Hexagonal Ca3PtGa3Sn2 from first principles

The starting structure is a calculated one from the Alexandria database (agm002331500).

We optimised the atoms and lattice with plane-wave r2SCAN in our DFT code, keeping the symmetry. For comparison we relaxed it with PBEsol (our DFT code) and the machine-learned potential PET-MAD-S 1.6.

Computing times, on virtual CPUs of a shared AMD EPYC server
Method | k-points | One run
r2SCAN (our DFT code) | 5×5×8 | 62 s on 1 CPU
r2SCAN (VASP) | 5×5×8 | not given
PBEsol (our DFT code) | 5×5×8 | 33 s on 1 CPU
v2-sregTM (VASP) | 5×5×8 | not given
r2SCAN+SOC (our DFT code) | 5×5×8 | 67 s on 2 CPUs
HSE06 (our DFT code) | 5×5×8 | 56 s on 6 CPUs
PET-MAD-S 1.6 | n/a | under 1 s on 1 CPU
One run is the wall time to compute the 9-atom cell from scratch, at fixed geometry with those k-points, plus any analysis of its bands, orbitals and charges, which differs between methods.

The density of states is a broadened average over interpolated bands, and can be 20% or more from the value at the Fermi level itself.

The crystal is hexagonal (P-62m). Its primitive cell in extended XYZ format, in Å:
9
Lattice="7.2625 0 0 -3.6313 6.2895 0 0 0 4.4304" pbc="T T T"
Ca -2.161 3.743 0
Ca 4.322 0 0
Ca 1.47 2.546 0
Ga -0.809 1.401 2.215
Ga 1.617 0 2.215
Ga 2.823 4.889 2.215
Sn 3.631 2.097 2.215
Sn 0 4.193 2.215
Pt 0 0 0

At 0 K, PBEsol finds no imaginary vibration at the zone centre.

Property | Method and value
Formation energy (eV/atom) | r2SCAN gives −0.694, PBEsol gives −0.668, PET-MAD-S 1.6 gives −0.692
Volume per atom (Å³) | r2SCAN gives 22.49, PBEsol gives 21.92, PET-MAD-S 1.6 gives 22.78
Bulk modulus (GPa) | PBEsol gives 61, PET-MAD-S 1.6 gives 58
Density of states at E_F (states/eV per atom) | r2SCAN gives 0.29, PBEsol gives 0.30
Shear modulus (GPa) | PBEsol gives 36, PET-MAD-S 1.6 gives 31
Debye temperature from elasticity (K) | PBEsol gives 279, PET-MAD-S 1.6 gives 260
Highest phonon at Γ (cm⁻¹) | PBEsol gives 221, PET-MAD-S 1.6 gives 215

It has no band gap in r2SCAN. It has none in HSE06 either.